Crystal record: SrScInO4 (Cmc21)

SrScInO4 was built from SrSc2O4 (Cmcm) by replacing 50% of the Sc by In in an ordered pattern.

How was it computed?
Structure relaxed by r2SCAN in a DFT program. Also run on that structure: the hybrid HSE06. Relaxed separately: PBEsol.

Computing times, on virtual CPUs of a shared AMD EPYC server
Method | k-points | One run
r2SCAN | 9×9×3 | 2.3 min on 1 CPU
PBEsol | 9×9×3 | 70 s on 1 CPU
r2SCAN+D3(BJ)-ATM | 9×9×3 | 76 s on 1 CPU
r2SCANh | 5×5×2 | 81 s on 2 CPUs
HSE06 | 5×5×2 | 69 s on 2 CPUs
One run is the wall time to compute the 14-atom cell from scratch, at fixed geometry with those k-points, plus any analysis of its bands, orbitals and charges, which differs between methods.

What does the calculation predict?
Band gap (eV): r2SCAN gives 3.86, HSE06 gives 4.80, PBEsol gives 3.20
Formation energy (eV/atom): r2SCAN gives −2.901, PBEsol gives −2.697
Volume per atom (Å³): r2SCAN gives 13.01, PBEsol gives 12.85
Mean static permittivity: r2SCAN gives 18.9, PBEsol gives 20.6
Bulk modulus (GPa): PBEsol gives 147

In r2SCAN the gap is nearly direct; the valence edge is mainly O p.

What is known of its stability?
At 0 K, r2SCAN finds no imaginary vibration at the zone centre. Its r2SCAN energy of mixing from SrSc2O4 and SrIn2O4 in the Cmcm structure is +14 meV/atom.

Where are the atoms?
The crystal is orthorhombic (Cmc21). Its primitive cell in extended XYZ format, in Å:
14
Lattice="1.6137 -5.279 0 1.6137 5.279 0 0 0 10.6874" pbc="T T T"
O 1.614 -5.262 10.647
O 1.614 5.262 5.303
O 1.614 -0.647 2.705
O 1.614 0.647 8.049
O 1.614 -2.408 6.476
O 1.614 2.528 4.212
O 1.614 2.408 1.132
O 1.614 -2.528 9.555
In 1.614 -1.437 0.759
In 1.614 1.437 6.102
Sc 1.614 1.397 9.929
Sc 1.614 -1.397 4.585
Sr 1.614 -4.088 2.679
Sr 1.614 4.088 8.023